Relaxed structures: NbO2

One point defect at a time was put into NbO2: O vacancy (site 2 of 4); Nb vacancy (site 1 of 2); Nb vacancy (site 2 of 2). The perfect cell has 48 atoms. Its lattice was held, and the atoms relaxed.

A neutral O vacancy (site 2 of 4) in NbO2 (I41/a), 48-atom cell, relaxed in r2SCAN:
47
Lattice="0 0 5.9897 6.8645 6.8645 2.9948 -6.8645 6.8645 2.9948" pbc="T T T"
O 0.166 1.751 0.851
O -1.767 3.199 2.225
O 1.79 3.637 2.312
Nb -5.142 5.144 3.54
Nb 1.491 5.138 3.616
O 0.336 1.8 3.701
O 3.885 5.094 3.663
O -3.215 5.221 3.784
O -0.328 5.163 3.76
O 3.12 8.531 3.774
O -3.613 8.607 3.761
Nb -1.574 1.811 3.889
O -1.685 7.261 5.069
Nb -5.137 8.447 5.091
O -1.76 3.319 5.233
O 1.764 3.792 5.224
Nb 4.941 5.34 5.213
O 1.817 6.466 5.225
O 5.14 7.203 5.239
O 1.707 10.407 5.175
O -5.148 6.532 5.294
O -1.614 9.924 5.284
Nb -1.388 11.953 5.262
Nb 1.699 1.833 5.434
Nb 1.731 8.434 5.413
Nb -1.911 5.322 5.456
O -0.263 5.202 6.724
O 3.284 8.536 6.66
O 3.834 5.085 6.781
Nb -1.891 8.216 6.767
O 0.197 8.459 6.773
O -3.748 8.569 6.753
Nb 1.669 5.126 6.899
O -0.332 11.99 6.925
Nb -1.913 5.179 8.06
O -5.21 6.756 8.149
Nb 1.77 8.694 8.075
O 5.259 7.047 8.207
O -1.735 9.886 8.161
O 1.771 10.595 8.249
O 1.839 6.628 8.285
O -1.694 7.197 8.451
O -0.399 11.858 9.532
Nb 5.025 8.654 9.556
O 0.385 8.541 9.709
Nb -1.52 8.797 9.677
Nb 1.629 12.005 9.927

A neutral Nb vacancy (site 1 of 2) in NbO2 (I41/a), 48-atom cell, relaxed in r2SCAN:
47
Lattice="0 0 5.9897 6.8645 6.8645 2.9948 -6.8645 6.8645 2.9948" pbc="T T T"
O 0.286 1.703 0.801
O 1.763 3.522 2.225
Nb -1.308 4.998 2.213
Nb 4.824 4.989 2.185
O -1.611 3.119 2.299
Nb -5.115 5.134 3.431
Nb 1.646 5.136 3.537
O 0.273 1.635 3.706
O -3.052 5.147 3.659
O 3.765 5.165 3.83
O -3.692 8.554 3.757
O 0.289 8.661 3.83
O 3.168 8.67 3.817
O -0.343 5.165 3.927
O -5.123 6.508 5.033
Nb 1.719 1.777 5.218
O -1.719 3.254 5.248
O 1.711 3.691 5.234
O 1.727 6.569 5.234
O -1.703 7.233 5.248
O 5.119 7.229 5.247
Nb -1.983 5.326 5.255
Nb -5.124 8.32 5.303
Nb 1.737 8.47 5.253
O -1.782 9.968 5.293
O 1.713 10.547 5.327
O -0.315 5.15 6.542
Nb -1.661 1.732 6.583
O 3.715 5.15 6.625
O -3.682 8.489 6.743
O 0.287 8.59 6.698
O 3.17 8.599 6.715
O -0.393 12.017 6.667
O -2.845 5.168 6.848
Nb -1.658 8.576 6.935
Nb 5.13 8.583 6.938
Nb 1.653 5.134 6.956
O 1.703 10.604 8.007
O 1.715 6.752 8.205
O -1.736 10.114 8.242
Nb -1.51 12.19 8.211
O -5.179 6.632 8.327
O -1.592 7.044 8.293
O 5.066 7.054 8.289
Nb 1.727 8.811 8.317
Nb -1.735 8.591 9.58
O -0.597 12.039 9.803

A neutral Nb vacancy (site 1 of 2) in NbO2 (I41/a), 48-atom cell, relaxed in PBEsol:
47
Lattice="0 0 5.9934 6.8147 6.8147 2.9967 -6.8147 6.8147 2.9967" pbc="T T T"
O 0.344 1.68 0.919
O 1.785 3.52 2.216
Nb -1.328 4.978 2.216
O -1.595 3.083 2.323
Nb -5.068 5.078 3.462
Nb 1.58 5.094 3.542
O 0.344 1.615 3.638
O -3.034 5.09 3.632
O 3.687 5.123 3.745
O 3.166 8.587 3.781
O -0.378 5.143 3.95
O 0.314 8.589 3.91
Nb -1.638 1.708 3.952
O -4.96 6.456 5.034
Nb 5.147 5.282 5.059
O 1.636 3.683 5.223
O 1.734 6.5 5.211
Nb 1.616 1.754 5.271
O -1.728 3.233 5.275
Nb -2.011 5.285 5.269
O -1.763 7.205 5.276
O 5.075 7.183 5.298
Nb -4.962 8.271 5.316
Nb 1.805 8.409 5.295
O -1.776 9.892 5.346
O 1.729 10.449 5.33
O -0.349 5.142 6.521
Nb -1.592 1.722 6.605
O 3.647 5.131 6.63
O -0.395 11.932 6.637
O 0.311 8.494 6.672
O 3.174 8.525 6.794
O -2.863 5.119 6.876
Nb 1.593 5.091 6.93
O -3.682 8.437 6.863
Nb -1.611 8.529 6.947
Nb 4.954 4.981 8.033
O 1.631 10.518 7.997
O 1.655 6.688 8.192
O -1.598 7.009 8.331
O 5.058 6.993 8.322
Nb 1.687 8.715 8.338
O -1.74 10.051 8.279
O -5.211 6.588 8.359
Nb -1.666 8.549 9.613
O -3.677 8.533 9.699
O -0.587 11.937 9.671

A neutral Nb vacancy (site 2 of 2) in NbO2 (I41/a), 48-atom cell, relaxed in r2SCAN:
47
Lattice="0 0 5.9897 6.8645 6.8645 2.9948 -6.8645 6.8645 2.9948" pbc="T T T"
O 0.296 1.649 0.817
O -1.59 3.127 2.186
O 1.805 3.596 2.247
Nb -1.357 5.006 2.274
O 0.33 1.726 3.627
O -2.9 5.139 3.62
Nb 1.598 5.15 3.562
O 3.698 5.158 3.793
Nb -1.609 1.728 3.924
O -0.347 5.18 3.95
O 1.678 10.535 5.114
O -1.707 3.264 5.236
O 1.677 3.707 5.228
Nb -2.021 5.316 5.202
O 1.741 6.572 5.228
O -1.776 7.232 5.226
O 5.135 7.204 5.204
Nb -5.086 8.328 5.159
O -1.769 9.959 5.175
Nb 1.67 1.769 5.263
Nb 1.754 8.506 5.341
Nb 5.118 5.32 5.43
O -5.072 6.515 5.411
Nb -1.763 11.86 5.46
O -0.374 5.201 6.542
O 0.206 8.619 6.633
O 3.277 8.647 6.639
O -3.731 8.581 6.737
O -3.071 5.128 6.828
O 3.712 5.168 6.765
O -0.568 11.982 6.843
Nb 1.574 5.152 6.918
Nb -1.763 8.593 6.914
Nb -5.098 5.117 6.977
O -5.239 6.622 8.072
Nb 1.747 8.799 8.063
O -1.653 7.047 8.188
O 5.147 7.032 8.19
O -1.79 10.107 8.236
O 1.746 6.72 8.255
O 1.707 10.602 8.409
Nb -1.586 8.578 9.572
Nb 5.091 8.584 9.55
O -3.715 8.5 9.659
O 0.316 8.565 9.723
O 3.163 8.597 9.728
O -0.43 11.998 9.808
